Relaxed structures: Ba2Zn2SiSn

In Ba2Zn2SiSn, every Sn atom was replaced by Al, Ga or Ge. Each began in the structure of Ba2Zn2SiSn, and the atoms and the lattice relaxed within its symmetry.

Ba2Zn2SiSn (P-6m2), relaxed in PBEsol+D3 (GPAW):
{"group": "P-6m2", "cell": {"a": 4.455, "c": 9.657}, "sites": [["Ba", "2g", 0, 0, 0.2387], ["Si", "1e", "2/3", "1/3", 0], ["Sn", "1d", "1/3", "2/3", 0.5], ["Zn", "1c", "1/3", "2/3", 0], ["Zn", "1f", "2/3", "1/3", 0.5]]}

Ba2Zn2SiSn (P-6m2), relaxed in r2SCAN+SOC (our DFT code):
{"group": "P-6m2", "cell": {"a": 4.529, "c": 9.923}, "sites": [["Ba", "2g", 0, 0, 0.2395], ["Si", "1e", "2/3", "1/3", 0], ["Sn", "1d", "1/3", "2/3", 0.5], ["Zn", "1c", "1/3", "2/3", 0], ["Zn", "1f", "2/3", "1/3", 0.5]]}

Ba2Zn2SiAl (P-6m2), relaxed in PBEsol (our DFT code):
{"group": "P-6m2", "cell": {"a": 4.349, "c": 9.964}, "sites": [["Al", "1d", "1/3", "2/3", 0.5], ["Ba", "2g", 0, 0, 0.2386], ["Si", "1e", "2/3", "1/3", 0], ["Zn", "1c", "1/3", "2/3", 0], ["Zn", "1f", "2/3", "1/3", 0.5]]}

Ba2Zn2SiAl (P-6m2), relaxed in PBEsol+D3 (GPAW):
{"group": "P-6m2", "cell": {"a": 4.317, "c": 9.917}, "sites": [["Al", "1d", "1/3", "2/3", 0.5], ["Ba", "2g", 0, 0, 0.2391], ["Si", "1e", "2/3", "1/3", 0], ["Zn", "1c", "1/3", "2/3", 0], ["Zn", "1f", "2/3", "1/3", 0.5]]}

Ba2Zn2SiAl (P-6m2), relaxed in r2SCAN+SOC (our DFT code):
{"group": "P-6m2", "cell": {"a": 4.396, "c": 10.189}, "sites": [["Al", "1d", "1/3", "2/3", 0.5], ["Ba", "2g", 0, 0, 0.2383], ["Si", "1e", "2/3", "1/3", 0], ["Zn", "1c", "1/3", "2/3", 0], ["Zn", "1f", "2/3", "1/3", 0.5]]}

Ba2Zn2SiGa (P-6m2), relaxed in PBEsol (our DFT code):
{"group": "P-6m2", "cell": {"a": 4.323, "c": 9.874}, "sites": [["Ba", "2g", 0, 0, 0.2428], ["Ga", "1d", "1/3", "2/3", 0.5], ["Si", "1e", "2/3", "1/3", 0], ["Zn", "1c", "1/3", "2/3", 0], ["Zn", "1f", "2/3", "1/3", 0.5]]}

Ba2Zn2SiGa (P-6m2), relaxed in PBEsol+D3 (GPAW):
{"group": "P-6m2", "cell": {"a": 4.293, "c": 9.819}, "sites": [["Ba", "2g", 0, 0, 0.2431], ["Ga", "1d", "1/3", "2/3", 0.5], ["Si", "1e", "2/3", "1/3", 0], ["Zn", "1c", "1/3", "2/3", 0], ["Zn", "1f", "2/3", "1/3", 0.5]]}

Ba2Zn2SiGa (P-6m2), relaxed in r2SCAN+SOC (our DFT code):
{"group": "P-6m2", "cell": {"a": 4.367, "c": 10.09}, "sites": [["Ba", "2g", 0, 0, 0.2427], ["Ga", "1d", "1/3", "2/3", 0.5], ["Si", "1e", "2/3", "1/3", 0], ["Zn", "1c", "1/3", "2/3", 0], ["Zn", "1f", "2/3", "1/3", 0.5]]}

Ba2Zn2SiGe (P-6m2), relaxed in PBEsol (our DFT code):
{"group": "P-6m2", "cell": {"a": 4.337, "c": 9.669}, "sites": [["Ba", "2g", 0, 0, 0.2476], ["Ge", "1d", "1/3", "2/3", 0.5], ["Si", "1e", "2/3", "1/3", 0], ["Zn", "1c", "1/3", "2/3", 0], ["Zn", "1f", "2/3", "1/3", 0.5]]}

Ba2Zn2SiGe (P-6m2), relaxed in PBEsol+D3 (GPAW):
{"group": "P-6m2", "cell": {"a": 4.305, "c": 9.615}, "sites": [["Ba", "2g", 0, 0, 0.2478], ["Ge", "1d", "1/3", "2/3", 0.5], ["Si", "1e", "2/3", "1/3", 0], ["Zn", "1c", "1/3", "2/3", 0], ["Zn", "1f", "2/3", "1/3", 0.5]]}

Ba2Zn2SiGe (P-6m2), relaxed in r2SCAN+SOC (our DFT code):
{"group": "P-6m2", "cell": {"a": 4.388, "c": 9.807}, "sites": [["Ba", "2g", 0, 0, 0.2483], ["Ge", "1d", "1/3", "2/3", 0.5], ["Si", "1e", "2/3", "1/3", 0], ["Zn", "1c", "1/3", "2/3", 0], ["Zn", "1f", "2/3", "1/3", 0.5]]}

Ba2Zn2SiAl (P-6m2), held on the lattice of Ba2Zn2SiSn, relaxed in r2SCAN (our DFT code):
{"group": "P-6m2", "cell": {"a": 4.525, "c": 9.948}, "sites": [["Al", "1d", "1/3", "2/3", 0.5], ["Ba", "2g", 0, 0, 0.2391], ["Si", "1e", "2/3", "1/3", 0], ["Zn", "1c", "1/3", "2/3", 0], ["Zn", "1f", "2/3", "1/3", 0.5]]}

Ba2Zn2SiAl (P-6m2), held on the lattice of Ba2Zn2SiSn, relaxed in PBEsol (our DFT code):
{"group": "P-6m2", "cell": {"a": 4.483, "c": 9.738}, "sites": [["Al", "1d", "1/3", "2/3", 0.5], ["Ba", "2g", 0, 0, 0.2393], ["Si", "1e", "2/3", "1/3", 0], ["Zn", "1c", "1/3", "2/3", 0], ["Zn", "1f", "2/3", "1/3", 0.5]]}

Ba2Zn2SiAl (P-6m2), held on the lattice of Ba2Zn2SiSn, relaxed in PBEsol+D3 (GPAW):
{"group": "P-6m2", "cell": {"a": 4.454, "c": 9.659}, "sites": [["Al", "1d", "1/3", "2/3", 0.5], ["Ba", "2g", 0, 0, 0.2397], ["Si", "1e", "2/3", "1/3", 0], ["Zn", "1c", "1/3", "2/3", 0], ["Zn", "1f", "2/3", "1/3", 0.5]]}

Ba2Zn2SiAl (P-6m2), held on the lattice of Ba2Zn2SiSn, relaxed in r2SCAN+SOC (our DFT code):
{"group": "P-6m2", "cell": {"a": 4.529, "c": 9.924}, "sites": [["Al", "1d", "1/3", "2/3", 0.5], ["Ba", "2g", 0, 0, 0.2386], ["Si", "1e", "2/3", "1/3", 0], ["Zn", "1c", "1/3", "2/3", 0], ["Zn", "1f", "2/3", "1/3", 0.5]]}
